Relaxed structures: In2AlN3

In In2AlN3, every Al atom was replaced by B, Sc or Ga. Each began in the structure of In2AlN3, and the atoms and the lattice relaxed within its symmetry.

In2BN3 (Cmc21), relaxed in PBE (VASP):
{"group": "Cmc2_1", "cell": {"a": 9.826, "b": 5.643, "c": 5.058}, "sites": [["B", "4a", 0, 0.1447, 0.4937], ["In", "8b", 0.1566, 0.3217, 0.9905], ["N", "4a", 0, 0.0955, 0.8223], ["N", "8b", 0.1334, 0.2942, 0.4215]]}

In2ScN3 (Cmc21), relaxed in PBE (VASP):
{"group": "Cmc2_1", "cell": {"a": 10.695, "b": 6.165, "c": 5.667}, "sites": [["In", "8b", 0.1657, 0.3303, 0.9983], ["N", "4a", 0, 0.156, 0.8722], ["N", "8b", 0.1624, 0.3306, 0.3863], ["Sc", "4a", 0, 0.1665, 0.4987]]}

In2GaN3 (Cmc21), held on the lattice of In2AlN3, relaxed in PBE (VASP):
{"group": "Cmc2_1", "cell": {"a": 10.293, "b": 5.924, "c": 5.5}, "sites": [["Ga", "4a", 0, 0.1601, 0.5005], ["In", "8b", 0.1629, 0.3285, 0.999], ["N", "4a", 0, 0.1413, 0.8565], ["N", "8b", 0.1548, 0.3213, 0.3925]]}
